Relaxed structures: BaI2

Biaxial strain was applied to BaI2 in the (001) plane. Positive strain is tensile. The atoms and the rest of the lattice relaxed, so that the only stress is the imposed one.

BaI2 (Pnma), relaxed in PBEsol (SIESTA):
{"group": "Pnma", "cell": {"a": 8.578, "b": 5.242, "c": 10.499}, "sites": [["Ba", "4c", 0.2454, 0.25, 0.8801], ["I", "4c", 0.0299, 0.25, 0.1727], ["I", "4c", 0.1456, 0.25, 0.5679]]}

BaI2 (Pnma), +1.5% biaxial strain in the (001) plane, relaxed in PBE (GPAW):
{"group": "Pnma", "cell": {"a": 9.125, "b": 5.525, "c": 10.743}, "sites": [["Ba", "4c", 0.2426, 0.25, 0.8932], ["I", "4c", 0.016, 0.25, 0.1624], ["I", "4c", 0.1399, 0.25, 0.5763]]}

BaI2 (Pnma), +3% biaxial strain in the (001) plane, relaxed in PBE (GPAW):
{"group": "Pnma", "cell": {"a": 9.26, "b": 5.606, "c": 10.623}, "sites": [["Ba", "4c", 0.2417, 0.25, 0.8959], ["I", "4c", 0.0133, 0.25, 0.1616], ["I", "4c", 0.1385, 0.25, 0.5761]]}

BaI2 (Pnma), +4.5% biaxial strain in the (001) plane, relaxed in PBE (GPAW):
{"group": "Pnma", "cell": {"a": 9.395, "b": 5.688, "c": 10.501}, "sites": [["Ba", "4c", 0.2408, 0.25, 0.899], ["I", "4c", 0.0103, 0.25, 0.161], ["I", "4c", 0.1375, 0.25, 0.5759]]}

BaI2 (Pnma), +4.5% biaxial strain in the (001) plane, relaxed in r2SCAN (VASP):
{"group": "Pnma", "cell": {"a": 9.377, "b": 5.599, "c": 10.409}, "sites": [["Ba", "4c", 0.2452, 0.25, 0.8913], ["I", "4c", 0.0197, 0.25, 0.1639], ["I", "4c", 0.1386, 0.25, 0.5709]]}

BaI2 (Pnma), +4.5% biaxial strain in the (001) plane, relaxed in PBEsol (SIESTA):
{"group": "Pnma", "cell": {"a": 8.961, "b": 5.479, "c": 10.11}, "sites": [["Ba", "4c", 0.2453, 0.25, 0.8863], ["I", "4c", 0.0234, 0.25, 0.1699], ["I", "4c", 0.1394, 0.25, 0.5658]]}

BaI2 (Pnma), +4.5% biaxial strain in the (001) plane, other dimensions held, relaxed in PBE (GPAW):
{"group": "Pnma", "cell": {"a": 9.395, "b": 5.688, "c": 10.868}, "sites": [["Ba", "4c", 0.2381, 0.25, 0.9052], ["I", "4c", 0.0015, 0.25, 0.1553], ["I", "4c", 0.1367, 0.25, 0.5837]]}
